Relaxed structures: Ga5N2PAs2

Films of Ga5N2PAs2 with (11-20) faces were cut to different thicknesses. Each has the bulk's composition, and bare surfaces. Indices refer to the conventional cell of the ordered crystal (R3m). The in-plane lattice was held at the bulk's, and all atoms relaxed.

Ga5N2PAs2 (R3m), relaxed in PBEsol:
{"group": "R3m", "cell": {"a": 3.646, "c": 45.231}, "sites": [["As", "3a", 0, 0, 0.4562], ["As", "3a", 0, 0, 0.6423], ["Ga", "3a", 0, 0, 0.2006], ["Ga", "3a", 0, 0, 0.4027], ["Ga", "3a", 0, 0, 0.588], ["Ga", "3a", 0, 0, 0.8129], ["Ga", "3a", 0, 0, 0.9983], ["N", "3a", 0, 0, 0.2435], ["N", "3a", 0, 0, 0.8557], ["P", "3a", 0, 0, 0.0498]]}

The (11-20) surface of Ga5N2PAs2 (R3m), 3.6 Å film, relaxed in PBEsol:
20
Lattice="15.2174 -0.0034 0 -0.8723 6.2551 0 0 0 14.8224" pbc="T T F"
As 0.178 5.622 6.036
As 9.091 5.933 5.984
P 12.651 2.635 6.083
Ga 14.632 3.504 6.995
Ga 11.95 0.613 7.077
Ga 2.278 6.161 7.149
N 3.85 1.625 7.304
N 6.386 3.707 7.299
Ga 8.631 1.018 7.431
Ga 5.664 2.004 7.403
Ga 8.195 4.145 7.391
Ga 5.228 5.132 7.419
N 6.822 0.579 7.524
N 3.414 4.753 7.518
Ga 2.715 3.034 7.673
Ga 11.514 3.74 7.745
Ga 15.068 0.377 7.827
P 12.215 5.762 8.739
As 0.614 2.494 8.787
As 9.527 2.806 8.838

The (11-20) surface of Ga5N2PAs2 (R3m), 3.6 Å film, relaxed in r2SCAN:
20
Lattice="15.1655 -0.0199 0 -0.8761 6.2823 0 0 0 14.8224" pbc="T T F"
As 9.039 5.955 5.984
P 12.588 2.645 6.094
As 0.166 5.655 6.056
Ga 11.917 0.594 7.043
Ga 14.587 3.499 6.965
Ga 2.276 6.181 7.147
N 3.837 1.622 7.309
N 6.359 3.712 7.296
Ga 8.601 1.012 7.441
Ga 5.649 2.004 7.403
Ga 8.163 4.153 7.382
Ga 5.211 5.145 7.419
N 6.797 0.571 7.527
N 3.399 4.763 7.513
Ga 2.714 3.039 7.676
Ga 11.479 3.736 7.78
Ga 15.025 0.357 7.857
P 12.15 5.786 8.729
As 0.605 2.514 8.766
As 9.478 2.814 8.838

The (11-20) surface of Ga5N2PAs2 (R3m), 5.5 Å film, relaxed in PBEsol:
30
Lattice="15.2174 -0.0034 0 -0.8723 6.2551 0 0 0 16.6448" pbc="T T F"
As 9.492 0.302 6.033
As 0.3 5.535 6.04
P 12.505 2.872 6.123
Ga 14.737 3.326 6.595
Ga 11.825 0.718 6.675
Ga 7.964 4.351 6.7
N 3.937 1.494 6.807
N 6.168 3.833 6.801
Ga 2.547 5.927 6.944
Ga 5.725 2.003 6.99
N 6.658 0.73 8.322
Ga 8.623 0.895 8.322
As 0.751 2.193 8.322
Ga 3.157 2.577 8.322
As 9.362 3.208 8.322
Ga 11.801 3.51 8.322
N 3.419 4.693 8.322
Ga 5.391 4.904 8.322
P 12.204 5.827 8.322
Ga -0.611 6.08 8.322
Ga 5.725 2.003 9.654
Ga 2.547 5.927 9.7
N 3.937 1.494 9.837
N 6.168 3.833 9.844
Ga 7.964 4.351 9.945
Ga 11.825 0.718 9.969
Ga 14.737 3.326 10.049
P 12.505 2.872 10.522
As 9.492 0.302 10.612
As 0.3 5.535 10.605

The (11-20) surface of Ga5N2PAs2 (R3m), 5.5 Å film, relaxed in r2SCAN:
30
Lattice="15.1655 -0.0199 0 -0.8761 6.2823 0 0 0 16.6448" pbc="T T F"
As 9.46 0.276 6.03
As 0.297 5.551 6.043
P 12.459 2.861 6.127
Ga 14.686 3.328 6.582
Ga 11.788 0.704 6.657
Ga 7.931 4.356 6.688
N 3.925 1.489 6.818
N 6.144 3.833 6.81
Ga 2.539 5.948 6.937
Ga 5.707 2.002 6.984
N 6.638 0.735 8.322
Ga 8.597 0.907 8.322
As 0.736 2.219 8.322
Ga 3.137 2.577 8.322
As 9.316 3.221 8.322
Ga 11.743 3.534 8.322
N 3.401 4.721 8.322
Ga 5.366 4.915 8.322
P 12.147 5.849 8.322
Ga -0.621 6.139 8.322
Ga 5.707 2.002 9.66
Ga 2.539 5.948 9.708
N 3.925 1.489 9.826
N 6.144 3.833 9.835
Ga 11.788 0.704 9.987
Ga 7.931 4.356 9.957
Ga 14.686 3.328 10.063
P 12.459 2.861 10.517
As 9.46 0.276 10.615
As 0.297 5.551 10.602

The (11-20) surface of Ga5N2PAs2 (R3m), 7.3 Å film, relaxed in PBEsol:
40
Lattice="15.2174 -0.0034 0 -0.8723 6.2551 0 0 0 18.4672" pbc="T T F"
As 9.462 0.234 5.867
As 0.387 5.559 5.897
P 12.505 2.879 6.024
Ga 11.74 0.757 6.65
Ga 14.711 3.429 6.615
Ga 7.987 4.364 6.802
N 6.21 3.795 7.015
N 3.919 1.517 7.076
Ga 2.473 5.96 7.142
Ga 5.716 1.987 7.269
Ga -0.74 6.236 7.979
Ga 8.605 0.898 8.113
Ga 11.75 3.583 8.15
P 12.154 5.883 8.244
N 6.669 0.695 8.327
Ga 3.084 2.677 8.35
Ga 5.359 4.977 8.252
As 0.661 2.297 8.375
As 9.343 3.176 8.355
N 3.41 4.743 8.358
As 9.779 0.049 10.112
N 3.846 1.616 10.109
N 6.233 3.823 10.141
As 0.225 5.424 10.092
Ga 2.648 5.804 10.118
Ga 5.795 1.849 10.215
P 12.59 2.755 10.223
Ga 12.186 0.456 10.317
Ga 8.169 4.026 10.354
Ga -0.304 3.108 10.488
Ga 5.28 5.115 11.198
Ga 2.909 2.833 11.325
N 3.483 4.645 11.391
N 6.646 0.667 11.452
Ga 8.423 1.237 11.665
Ga 11.304 3.885 11.817
Ga 15.147 0.301 11.853
P 12.069 6.006 12.443
As 0.823 2.431 12.57
As 9.026 3.362 12.6
